Bi3Tl3Se2STe3 (Cm)

Bi3Tl3Se2STe3 was modelled from LaTlSeTe (R3m) by replacing 33.3% of the Se by S in an ordered pattern, then replacing La by Bi.

Our DFT code relaxed the cell in PBEsol, with our DFT code's soft PAW datasets, plane waves to 420 eV, Gaussian smearing of 0.02 eV. A copy was also relaxed with the hybrid HSE06 (our DFT code) and the machine-learned potential PET-OMat-S.

Computing times, on virtual CPUs of a shared AMD EPYC server
Method | k-points | One run
PBEsol (our DFT code) | 4×4×3 | 41 s on 4 CPUs
OFR2 (VASP) | 4×4×3 | not given
r2SCAN (GPAW) | 4×4×3 | not given
r2SCAN (VASP) | 4×4×3 | not given
sX-LDA (VASP) | 2×2×2 | not given
HSE06 (our DFT code) | 2×2×2 | 57 s on 12 CPUs
PET-OMat-S | n/a | under 1 s on 1 CPU
One run is the wall time to compute the 12-atom cell from scratch, at fixed geometry with those k-points, plus any analysis of its bands, orbitals and charges, which differs between methods. Semilocal runs correct the energies, forces and stresses of sX-LDA (VASP) and HSE06 (our DFT code) for a coarse k-mesh, and a single run's time leaves them out.

Spin-orbit coupling is left out of the properties listed below, though the crystal holds Bi, Te and Tl. The formation energy's elemental references include the S8 molecule. The HSE06 k-mesh is coarse, which can put its gap about 0.1 eV off.

The crystal is monoclinic (Cm). Its primitive cell in extended XYZ format, in Å:
12
Lattice="6.5059 3.7541 0.0003 -6.5077 3.7572 -0.0005 -2.1687 1.2521 7.5658" pbc="T T T"
S -2.161 3.751 5.455
Se 2.156 3.746 5.583
Se -6.506 3.772 5.582
Te -4.34 5.009 2.15
Te 0.021 5.044 2.153
Te 4.316 4.969 2.153
Bi -2.17 6.223 3.969
Bi -4.306 2.523 3.969
Bi -0.032 2.522 3.947
Tl -2.172 1.335 7.382
Tl -4.259 4.963 7.404
Tl -0.075 4.969 7.382

At 0 K, PET-OMat-S finds no imaginary vibration at the zone centre.

Property | PBEsol | HSE06 | PET-OMat-S
Band gap (eV) | 0.22 | 0.89 | n/a
Formation energy (eV/atom) | −0.341 | −0.390 | −0.367
Volume per atom (Å³) | 30.82 | 32.35 | 33.20
Bulk modulus (GPa) | n/a | n/a | 28
Harmonic-mean electron mass (m_e) | n/a | 0.135 | n/a

The PBEsol gap is so narrow that the bands may be crossed or inverted.